Relaxed structures: Cu2O

The amount of N in Cu2O was varied, by putting it in place of one O atom in cells of 24 and 12 atoms. In each cell the atoms and the lattice relaxed.

N substituting for O in Cu2O (Pn-3m), 12.5% N, relaxed in PBE (VASP):
{"group": "I-43m", "cell": {"a": 8.599}, "sites": [["Cu", "8c", 0.1221, 0.1221, 0.8779], ["Cu", "24g", 0.1251, 0.1251, 0.3743], ["N", "2a", 0, 0, 0], ["O", "6b", 0, 0, 0.5], ["O", "8c", 0.2485, 0.2485, 0.7515]]}

N substituting for O in Cu2O (Pn-3m), 25% N, relaxed in PBE (VASP):
{"group": "F-43m", "cell": {"a": 8.583}, "sites": [["Cu", "16e", 0.125, 0.125, 0.875], ["Cu", "16e", 0.127, 0.127, 0.373], ["N", "4c", 0.25, 0.25, 0.25], ["O", "4a", 0, 0, 0], ["O", "4b", 0, 0, 0.5], ["O", "4d", 0.25, 0.25, 0.75]]}
